Relaxed structures: BaSrZn2

One point defect at a time was put into BaSrZn2: Zn vacancy (site 1 of 2); Ba-on-Sr antisite. The perfect cell has 28 atoms. Its lattice was held, and the atoms relaxed.

BaSrZn2 (R3m), relaxed in r2SCAN:
{"group": "R3m", "cell": {"a": 4.594, "c": 24.407}, "sites": [["Ba", "3a", 0, 0, 0.9989], ["Sr", "3a", 0, 0, 0.8293], ["Zn", "3a", 0, 0, 0.2428], ["Zn", "3a", 0, 0, 0.576]]}

A neutral Zn vacancy (site 1 of 2) in BaSrZn2 (R3m), 28-atom cell, relaxed in r2SCAN:
{"group": "R3", "cell": {"a": 12.154, "c": 24.407}, "sites": [["Ba", "3a", 0, 0, 0.1413], ["Ba", "9b", 0.0435, 0.2317, 0.8059], ["Ba", "9b", 0.1461, 0.7183, 0.1445], ["Sr", "3a", 0, 0, 0.971], ["Sr", "9b", 0.0457, 0.2322, 0.6404], ["Sr", "9b", 0.1487, 0.7206, 0.9704], ["Zn", "3a", 0, 0, 0.3858], ["Zn", "9b", 0.047, 0.238, 0.0525], ["Zn", "9b", 0.0481, 0.2367, 0.3859], ["Zn", "9b", 0.1293, 0.7151, 0.3856], ["Zn", "9b", 0.1449, 0.7138, 0.7187]]}

A neutral Zn vacancy (site 1 of 2) in BaSrZn2 (R3m), 28-atom cell, relaxed in PBEsol:
{"group": "R3", "cell": {"a": 12.002, "c": 23.579}, "sites": [["Ba", "3a", 0, 0, 0.1425], ["Ba", "9b", 0.0439, 0.232, 0.8072], ["Ba", "9b", 0.1448, 0.7166, 0.1444], ["Sr", "3a", 0, 0, 0.9704], ["Sr", "9b", 0.0458, 0.2324, 0.6389], ["Sr", "9b", 0.1469, 0.719, 0.9695], ["Zn", "3a", 0, 0, 0.3858], ["Zn", "9b", 0.0471, 0.2383, 0.053], ["Zn", "9b", 0.0475, 0.2373, 0.3858], ["Zn", "9b", 0.1333, 0.7147, 0.3859], ["Zn", "9b", 0.1451, 0.7145, 0.7191]]}

A neutral Ba-on-Sr antisite in BaSrZn2 (R3m), 28-atom cell, relaxed in r2SCAN:
{"group": "R3", "cell": {"a": 12.154, "c": 24.407}, "sites": [["Ba", "3a", 0, 0, 0.8248], ["Ba", "3a", 0, 0, 0.997], ["Ba", "9b", 0.0476, 0.2406, 0.665], ["Ba", "9b", 0.1423, 0.713, 0.999], ["Sr", "9b", 0.0456, 0.2349, 0.4964], ["Sr", "9b", 0.1431, 0.7117, 0.8294], ["Zn", "3a", 0, 0, 0.2434], ["Zn", "3a", 0, 0, 0.5779], ["Zn", "9b", 0.0466, 0.2374, 0.2429], ["Zn", "9b", 0.0488, 0.2402, 0.9094], ["Zn", "9b", 0.1412, 0.7146, 0.5762], ["Zn", "9b", 0.1428, 0.714, 0.2437]]}

A neutral Ba-on-Sr antisite in BaSrZn2 (R3m), 28-atom cell, relaxed in PBEsol:
{"group": "R3", "cell": {"a": 12.002, "c": 23.579}, "sites": [["Ba", "3a", 0, 0, 0.8242], ["Ba", "3a", 0, 0, 0.998], ["Ba", "9b", 0.0478, 0.2402, 0.6658], ["Ba", "9b", 0.1426, 0.7137, 0.9995], ["Sr", "9b", 0.0461, 0.2354, 0.4953], ["Sr", "9b", 0.1432, 0.7124, 0.8284], ["Zn", "3a", 0, 0, 0.2436], ["Zn", "3a", 0, 0, 0.5777], ["Zn", "9b", 0.0471, 0.2376, 0.243], ["Zn", "9b", 0.0483, 0.2396, 0.9097], ["Zn", "9b", 0.1417, 0.7146, 0.5763], ["Zn", "9b", 0.1429, 0.7141, 0.2439]]}
